Crystal record: Pb2AsTaO6 (Pmm2)

Pb2AsTaO6 was modelled from Pb2SbTaO6 (Pmm2; itself made from PbTiO3 by substitution) by replacing Sb by As.

How was it computed?
VASP relaxed the cell in rev-vdW-DF2, with PBE PAW potentials (O, As, Ta_pv, Pb_d), a 520 eV cutoff, Gaussian smearing of 0.02 eV.

Computing times, on virtual CPUs of a shared server
Method | k-points | One run
rev-vdW-DF2 (VASP) | 7×3×5 | 2.6 min on 1 CPU
r2SCAN (VASP) | 7×3×5 | 3.8 min on 1 CPU
One run is the wall time to compute the 10-atom cell from scratch, at fixed geometry with those k-points, plus any analysis of its bands, orbitals and charges, which differs between methods.

A machine-learned potential finds that this structure, once disturbed, distorts and gains at least 41 meV per atom.

Where are the atoms?
The crystal is orthorhombic (Pmm2). Its primitive cell in POSCAR format:
Pb2AsTaO6
1.0
4.0556 0 0
0 8.2591 0
0 0 4.3661
O As Ta Pb
6 1 1 2
Direct
0.5 0.7686 0.5237
0 0 0.4902
0.5 0 0.9979
0.5 0.2314 0.5237
0 0.5 0.4998
0.5 0.5 0.0185
0.5 0.5 0.4257
0.5 0 0.421
0 0.7257 0.8595
0 0.2743 0.8595

Ta has 5 O at 1.85 to 2.05 Å; As has 3 O at 1.78 to 2.05 Å; Pb has 3 O at 2.44 to 2.53 Å.

What does the calculation predict?
Property | rev-vdW-DF2
Formation energy (eV/atom) | −1.853
Volume per atom (Å³) | 14.62

It has no band gap in rev-vdW-DF2.